Relaxed structures: GeSi3

In GeSi3, a fraction x of the Ge atoms was replaced by C. Every composition used one cell of 8 atoms with 2 of these sites, and the atoms and the lattice relaxed.

GeCSi6 (Pm), relaxed in PBE (VASP):
{"group": "Pm", "cell": {"a": 6.092, "b": 3.658, "c": 6.433, "beta": 90.46}, "sites": [["C", "1a", 0.5634, 0, 0.3243], ["Ge", "1a", 0.4506, 0, 0.6276], ["Si", "1a", 0.0586, 0, 0.6517], ["Si", "1a", 0.8832, 0, 0.331], ["Si", "1b", 0.0619, 0.5, 0.1853], ["Si", "1b", 0.4577, 0.5, 0.1998], ["Si", "1b", 0.5706, 0.5, 0.8393], ["Si", "1b", 0.954, 0.5, 0.8409]]}

CSi3 (P2/m), relaxed in PBE (VASP):
{"group": "P2/m", "cell": {"a": 5.847, "b": 3.408, "c": 6.082, "beta": 91.73}, "sites": [["C", "2m", 0.4559, 0, 0.6241], ["Si", "2m", 0.1268, 0, 0.647], ["Si", "2n", 0.0473, 0.5, 0.1801], ["Si", "2n", 0.4508, 0.5, 0.2091]]}
